Monoclinic Fe4Ni2Ge5 from first principles

The starting structure is that of Fe6Ge5 (C2/m), with the Fe on one of its sites replaced by Ni.

Method
VASP relaxed the atoms and the lattice in PBE, with PBE PAW potentials (Fe_pv, Ni_pv, Ge_d), a 520 eV cutoff, Gaussian smearing of 0.1 eV and 5×5×4 k-points along the computed cell's own vectors. The spins are collinear and spin–orbit coupling is left out, so no moment has an orbital part. An atom's moment is the part within a sphere round it, so the atoms' moments needn't add up to the cell's. In a test, such moments on V to Ni lay typically 0.2 to 0.4 μB from measured ordered moments. In a test, a search of spin orders like the one below ended with antiparallel spins for three in four known antiferromagnets, and with parallel ones for seven in eight ferromagnets.

Computing times, on virtual CPUs of a shared Intel Xeon server
Method | k-points | Work | Runs | Total CPU time
PBE (VASP) | 5×5×4 | 1 cell of 22 atoms, relaxed | 9 | 43 h
A total includes any relaxation, mostly from another method's geometry, and further runs for band edges, spin states, other properties or references, whose cells and meshes can differ.

The PBE formation energy is against the pure elements, each relaxed by the same method, and has no fitted corrections. In a test on known compounds, such values lay typically 0.05 eV per atom from measured enthalpies, and over 0.18 in one case of ten. It doesn't show whether the crystal is stable against other compounds.

Structure
The crystal is monoclinic, C2/m (No. 12), with a = 9.943 Å, b = 7.794 Å, c = 7.761 Å, β = 109.6°. These and the sites are of the conventional cell, and the computed one has 22 atoms.

Element | Site | Position | Spin moment in PBE (μB)
Fe | 4i | 0.1197, 0, 0.0111 | −2.07
Fe | 4i | 0.5768, 0, 0.2824 | 1.07
Fe | 4h | 0, 0.2499, 1/2 | 1.39
Fe | 4f | 1/4, 1/4, 1/2 | 1.60
Ni | 8j | 0.2879, 0.2591, 0.1734 | −0.06
Ge | 4i | 0.3452, 0, 0.3717 | −0.05
Ge | 4i | 0.3631, 0, 0.0048 | −0.02
Ge | 8j | 0.0475, 0.2002, 0.2134 | −0.02
Ge | 4i | 0.1522, 0, 0.6069 | −0.06

Results
Net spin moment of the 22-atom cell: PBE gives 3.21 μB
Formation energy: PBE gives −0.141 eV/atom
Volume: PBE gives 12.88 Å³ per atom

In PBE the state given has antiparallel spins that don't cancel, and no gap or one of under 0.1 eV. Its spins started with sizes of 3 μB on Fe. The crystal was first relaxed from a start with parallel spins, and two other patterns of signs were then tried at that geometry. The lower lay 16 meV per atom of Fe below the first state, so it was relaxed in its turn and is the one given. The first had antiparallel spins that don't cancel, with a net moment of 7.31 μB for this cell. An order that wasn't tried may lie lower. The relaxation kept the symmetry of the atoms and their starting spins. Any distortions of under 0.02 Å were then averaged out.